Relaxed structures: Cd2SnO4

In Cd2SnO4, every Cd atom was replaced by Mg, Cu or Zn. Each began in the structure of Cd2SnO4, and the atoms and the lattice relaxed within its symmetry.

Cd2SnO4 (Fd-3m), relaxed in PBE:
{"group": "Fd-3m", "origin": 2, "cell": {"a": 9.308}, "sites": [["Cd", "16d", 0, 0, 0.5], ["O", "32e", 0.0007, 0.0007, 0.2493], ["Sn", "8a", 0.125, 0.125, 0.125]]}

Cd2SnO4 (Fd-3m), relaxed in r2SCAN:
{"group": "Fd-3m", "origin": 2, "cell": {"a": 9.192}, "sites": [["Cd", "16d", 0, 0, 0.5], ["O", "32e", 0.0008, 0.0008, 0.2492], ["Sn", "8a", 0.125, 0.125, 0.125]]}

Mg2SnO4 (Fd-3m), relaxed in PBE:
{"group": "Fd-3m", "origin": 2, "cell": {"a": 8.672}, "sites": [["Mg", "16d", 0, 0, 0.5], ["O", "32e", 0.0077, 0.0077, 0.7423], ["Sn", "8a", 0.125, 0.125, 0.125]]}

Cu2SnO4 (Fd-3m), spin-polarized, unstable to distortion according to a learned potential, relaxed in PBE:
{"group": "Fd-3m", "origin": 2, "cell": {"a": 8.7}, "sites": [["Cu", "16d", 0, 0, 0.5], ["O", "32e", 0.0093, 0.0093, 0.7407], ["Sn", "8a", 0.125, 0.125, 0.125]]}

Cu2SnO4 (Fd-3m), spin-polarized, unstable to distortion according to a learned potential, relaxed in r2SCAN:
{"group": "Fd-3m", "origin": 2, "cell": {"a": 8.584}, "sites": [["Cu", "16d", 0, 0, 0.5], ["O", "32e", 0.009, 0.009, 0.741], ["Sn", "8a", 0.125, 0.125, 0.125]]}

Zn2SnO4 (Fd-3m), relaxed in PBE:
{"group": "Fd-3m", "origin": 2, "cell": {"a": 8.756}, "sites": [["O", "32e", 0.0069, 0.0069, 0.7431], ["Sn", "8a", 0.125, 0.125, 0.125], ["Zn", "16d", 0, 0, 0.5]]}

Zn2SnO4 (Fd-3m), held on the lattice of Cd2SnO4, relaxed in PBE:
{"group": "Fd-3m", "origin": 2, "cell": {"a": 9.308}, "sites": [["O", "32e", 0.0048, 0.0048, 0.7452], ["Sn", "8a", 0.125, 0.125, 0.125], ["Zn", "16d", 0, 0, 0.5]]}

Zn2SnO4 (Fd-3m), held on the lattice of Cd2SnO4, relaxed in r2SCAN:
{"group": "Fd-3m", "origin": 2, "cell": {"a": 9.192}, "sites": [["O", "32e", 0.0046, 0.0046, 0.7454], ["Sn", "8a", 0.125, 0.125, 0.125], ["Zn", "16d", 0, 0, 0.5]]}
